Relaxed structures: Ge5Si3C2

Films of Ge5Si3C2 with (010) faces were cut to different thicknesses. Each has the bulk's composition, and bare surfaces. Indices refer to the conventional cell of the ordered crystal (Imm2). The in-plane lattice was held at the bulk's, and all atoms relaxed.

Ge5Si3C2 (Imm2), relaxed in PBEsol:
{"group": "Imm2", "cell": {"a": 3.591, "b": 3.63, "c": 25.966}, "sites": [["C", "2a", 0, 0, 0.9587], ["C", "2b", 0, 0.5, 0.0928], ["Ge", "2a", 0, 0, 0.7443], ["Ge", "2b", 0, 0.5, 0.3046], ["Ge", "2b", 0, 0.5, 0.4995], ["Ge", "2b", 0, 0.5, 0.6866], ["Ge", "2b", 0, 0.5, 0.9181], ["Si", "2a", 0, 0, 0.129], ["Si", "2a", 0, 0, 0.36], ["Si", "2a", 0, 0, 0.5562]]}

The (010) surface of Ge5Si3C2 (Imm2), 3.6 Å film, relaxed in r2SCAN:
20
Lattice="25.9782 0 0 0 3.6116 0 0 0 14.8151" pbc="T T F"
Ge 7.743 0 5.126
Ge 5.748 1.806 5.203
Si 8.365 1.806 6.823
Ge 3.016 0 7.189
C 10.176 1.806 7.229
Ge 19.648 1.806 7.192
Si 10.908 0 7.316
Si 4.453 1.806 7.3
C 1.123 0 7.381
Ge 13.25 0 7.398
Ge 0.261 1.806 7.417
C 14.112 1.806 7.434
Si 17.442 0 7.515
Si 23.897 1.806 7.499
Ge 6.659 0 7.623
C 23.165 0 7.586
Ge 16.005 1.806 7.626
Si 21.354 0 7.993
Ge 18.738 0 9.612
Ge 20.732 1.806 9.689

The (010) surface of Ge5Si3C2 (Imm2), 3.6 Å film, relaxed in PBEsol:
20
Lattice="25.9662 0 0 0 3.5908 0 0 0 14.8151" pbc="T T F"
Ge 7.734 0 5.193
Ge 5.736 1.795 5.305
Si 8.34 1.795 6.899
Ge 19.594 1.795 7.115
Ge 3.038 0 7.248
Si 17.497 0 7.341
C 10.161 1.795 7.291
C 1.134 0 7.408
Si 10.89 0 7.361
Ge 13.249 0 7.386
Ge 0.266 1.795 7.429
C 14.117 1.795 7.407
C 23.145 0 7.524
Si 4.514 1.795 7.474
Si 23.873 1.795 7.454
Ge 16.021 1.795 7.567
Ge 6.611 0 7.7
Si 21.323 0 7.916
Ge 18.719 0 9.51
Ge 20.717 1.795 9.622

The (010) surface of Ge5Si3C2 (Imm2), 5.4 Å film, relaxed in r2SCAN:
30
Lattice="25.9782 0 0 0 3.6116 0 0 0 16.6302" pbc="T T F"
Ge 7.293 0 5.914
Ge 20.587 1.806 5.929
Si 16.821 0 6.002
C 10.706 1.806 6.684
Si 11.252 0 6.815
Ge 25.895 1.806 6.796
Ge 5.913 1.806 6.872
Ge 15.565 1.806 6.884
Si 21.701 0 6.996
C 0.758 0 7.578
Ge 2.608 0 8.315
Ge 8.045 0 8.315
Ge 13.147 0 8.315
Ge 17.585 0 8.315
C 23.088 0 8.315
Si 4.006 1.806 8.315
Si 9.783 1.806 8.315
C 14.177 1.806 8.315
Ge 19.743 1.806 8.315
Si 23.994 1.806 8.315
C 0.758 0 9.052
Si 21.701 0 9.634
Ge 15.565 1.806 9.746
Si 11.252 0 9.815
Ge 5.913 1.806 9.758
Ge 25.895 1.806 9.834
C 10.706 1.806 9.947
Si 16.821 0 10.628
Ge 7.293 0 10.716
Ge 20.587 1.806 10.701

The (010) surface of Ge5Si3C2 (Imm2), 5.4 Å film, relaxed in PBEsol:
30
Lattice="25.9662 0 0 0 3.5908 0 0 0 16.6302" pbc="T T F"
Ge 7.361 0 5.898
Ge 20.526 1.795 5.918
Si 16.852 0 5.994
C 10.678 1.795 6.675
Si 11.215 0 6.831
Ge 25.883 1.795 6.794
Ge 5.958 1.795 6.892
Ge 15.555 1.795 6.895
Si 21.684 0 7.003
C 0.748 0 7.578
Ge 2.603 0 8.315
Ge 8.023 0 8.315
Ge 13.122 0 8.315
Ge 17.584 0 8.315
C 23.076 0 8.315
Si 4.022 1.795 8.315
Si 9.762 1.795 8.315
C 14.155 1.795 8.315
Ge 19.718 1.795 8.315
Si 23.982 1.795 8.315
C 0.748 0 9.052
Si 21.684 0 9.627
Ge 5.958 1.795 9.738
Ge 15.555 1.795 9.735
Si 11.215 0 9.8
Ge 25.883 1.795 9.836
C 10.678 1.795 9.955
Si 16.852 0 10.636
Ge 7.361 0 10.732
Ge 20.526 1.795 10.712

The (010) surface of Ge5Si3C2 (Imm2), 7.3 Å film, relaxed in r2SCAN:
40
Lattice="25.9782 0 0 0 3.6116 0 0 0 18.4453" pbc="T T F"
Ge 4.687 1.806 5.748
Ge 21.173 1.806 5.959
Si 16.903 0 6.086
Ge 6.037 0 6.682
Si 11.516 0 6.756
Ge 25.966 1.806 6.777
C 10.836 1.806 6.85
C 0.798 0 7.026
Ge 15.79 1.806 7.109
Si 22.078 0 7.215
Ge 7.96 0 8.144
Si 3.953 1.806 8.088
Si 9.482 1.806 8.102
Ge 19.863 1.806 8.102
Ge 2.336 0 8.187
Ge 18.084 0 8.216
Ge 13.297 0 8.296
C 14.346 1.806 8.452
Si 24.318 1.806 8.498
C 23.348 0 8.61
C 10.359 1.806 9.836
Si 11.329 0 9.948
C 1.357 0 9.994
Ge 0.307 1.806 10.15
Ge 5.095 1.806 10.229
Ge 6.874 0 10.343
Si 22.472 0 10.343
Ge 15.325 1.806 10.258
Ge 20.949 1.806 10.302
Si 16.942 0 10.357
Si 9.089 1.806 11.23
Ge 2.801 0 11.337
C 13.787 1.806 11.419
C 23.825 0 11.595
Ge 12.977 0 11.668
Si 24.505 1.806 11.689
Ge 19.026 1.806 11.763
Si 3.914 1.806 12.359
Ge 8.184 0 12.486
Ge 17.676 0 12.697

The (010) surface of Ge5Si3C2 (Imm2), 7.3 Å film, relaxed in PBEsol:
40
Lattice="25.9662 0 0 0 3.5908 0 0 0 18.4453" pbc="T T F"
Ge 4.675 1.795 5.621
Ge 21.212 1.795 5.891
Si 16.957 0 6.09
Ge 5.904 0 6.746
Si 11.51 0 6.818
C 10.858 1.795 6.801
Ge 25.881 1.795 6.85
C 0.741 0 7.019
Ge 15.862 1.795 7.173
Si 22.003 0 7.304
Si 4.009 1.795 7.991
Si 9.512 1.795 8.049
Ge 2.309 0 8.138
Ge 7.907 0 8.132
Ge 19.943 1.795 8.057
Ge 13.346 0 8.286
Ge 18.06 0 8.268
C 14.38 1.795 8.483
Si 24.256 1.795 8.6
C 23.319 0 8.662
Si 11.273 0 9.846
C 10.336 1.795 9.783
C 1.397 0 9.962
Ge 0.363 1.795 10.159
Ge 5.077 1.795 10.177
Ge 15.292 1.795 10.307
Ge 20.89 1.795 10.313
Ge 6.96 0 10.388
Si 22.495 0 10.396
Si 16.992 0 10.454
Si 9.02 1.795 11.142
Ge 2.879 0 11.273
C 13.724 1.795 11.427
Ge 12.898 0 11.595
C 23.841 0 11.644
Si 24.493 1.795 11.628
Ge 18.887 1.795 11.699
Si 3.974 1.795 12.355
Ge 8.229 0 12.554
Ge 17.658 0 12.824
